Tetragonal MgYSn2 from first principles

The starting structure is a calculated one from the Alexandria database (agm002375771).

How was it computed?
r2SCAN: meta-GGA DFT (our DFT code), gave the structure
HSE06: hybrid DFT (our DFT code), relaxed for itself

Computing times, on virtual CPUs of a shared Intel Xeon server
Method | k-points | One run
r2SCAN (our DFT code) | 11×11×11 | 94 s on 1 CPU
MS-PBEl (VASP) | 11×11×11 | not given
r2SCAN+D3(BJ)+SOC (our DFT code) | 11×11×11 | 2.8 min on 1 CPU
HISS (our DFT code) | 9×9×9 | 40 s on 6 CPUs
HSE06 (our DFT code) | 9×9×9 | 52 s on 6 CPUs
One run is the wall time to compute the 4-atom cell from scratch, at fixed geometry with those k-points, plus any analysis of its bands, orbitals and charges, which differs between methods.

The plasma energy is the unscreened one, from the bands' slopes on the Fermi surface, which was sampled on a fine grid of its own, and not on the k-mesh. It is not the plasmon's energy, which is shifted by transitions between bands. Among metals that have been measured, Drude fits to optical data mostly come within 10% of such values for simple and noble metals. They are up to about 40% lower for transition metals and their compounds, and lower still for strongly correlated ones. The mean over directions is a root mean square. The resistivity is only the part that phonons cause in a perfect, ordered crystal, by the Boltzmann equation with harmonic phonons and no thermal expansion. In tests, half of 74 compounds measured 1.1 to 2 times r2SCAN's value, or 1.2 to 2.1 times PBEsol's, in part from their defects. A quarter measured more, carbides often several times as much, and a few about a third less than was computed. The mean over directions is the inverse of the mean conductivity, and is near a polycrystal's value. HSE06 tends to make a metal's bands too wide and its moments too large, so a GGA is often nearer to measurement.

Where are the atoms?
The crystal is tetragonal (I4/mmm). Its primitive cell in POSCAR format:
MgYSn2
1.0
-2.2802 2.2802 4.7208
2.2802 -2.2802 4.7208
2.2802 2.2802 -4.7208
Mg Y Sn
1 1 2
Direct
0.5 0.5 0
0 0 0
0.75 0.25 0.5
0.25 0.75 0.5

What is known of its stability?
At 0 K, r2SCAN finds no imaginary vibration in a supercell of 256 atoms.

What does the calculation predict?
Property | r2SCAN | HSE06
Formation energy (eV/atom) | −0.446 | −0.466
Volume per atom (Å³) | 24.54 | 24.55
Resistivity from phonons at 300 K (mean over directions), in μΩ cm | 21.6 | n/a
Drude plasma energy (mean over directions), in eV | 5.45 | n/a

It has no band gap in r2SCAN, and the states at the Fermi level are mainly Y d and Sn p. It has none in HISS or HSE06 either.